Ta2Ru4CuNi (P4/mmm)

Ta2Ru4CuNi was modelled from TaRu2Ni (P4/mmm) by making a 1 + 1 superlattice of Ni and Co (001) planes, then replacing Co by Cu.

VASP relaxed the cell in r2SCAN, with PBE PAW potentials (Ni, Cu, Ru_pv, Ta_pv), a 500 eV cutoff, Gaussian smearing of 0.1 eV. A copy was also relaxed with PBEsol (GPAW) and the machine-learned potential SevenNet-0.

Computing times, on virtual CPUs of a shared AMD EPYC server
Method | k-points | One run
r2SCAN (VASP) | 10×10×5 | not given
PBEsol (GPAW) | 10×10×5 | 1.7 min on 8 CPUs
TM (VASP) | 10×10×5 | not given
SevenNet-0 | n/a | under 1 s on 1 CPU
One run is the wall time to compute the 8-atom cell from scratch, at fixed geometry with those k-points, plus any analysis of its bands, orbitals and charges, which differs between methods.

The properties listed below are for a state with no moment on Ni. The density of states is a broadened average over interpolated bands, and can be 20% or more from the value at the Fermi level itself.

Tetragonal, P4/mmm (No. 123), with a = 3.893 Å, c = 7.336 Å
Cu 1c (1/2, 1/2, 0)
Ni 1d (1/2, 1/2, 1/2)
Ru 4i (0, 1/2, 0.252)
Ta 1a (0, 0, 0), 1b (0, 0, 1/2)

Formation energy (eV/atom): r2SCAN gives −0.219, PBEsol gives −0.195, SevenNet-0 gives −0.120
Volume per atom (Å³): r2SCAN gives 13.90, PBEsol gives 13.68, SevenNet-0 gives 14.39
Bulk modulus (GPa): SevenNet-0 gives 245
Density of states at E_F (states/eV per atom): r2SCAN gives 0.72, PBEsol gives 0.83

It has no band gap in r2SCAN, and the states at the Fermi level are mainly Ru d.

At 0 K, SevenNet-0 finds no imaginary vibration in a supercell of 32 atoms.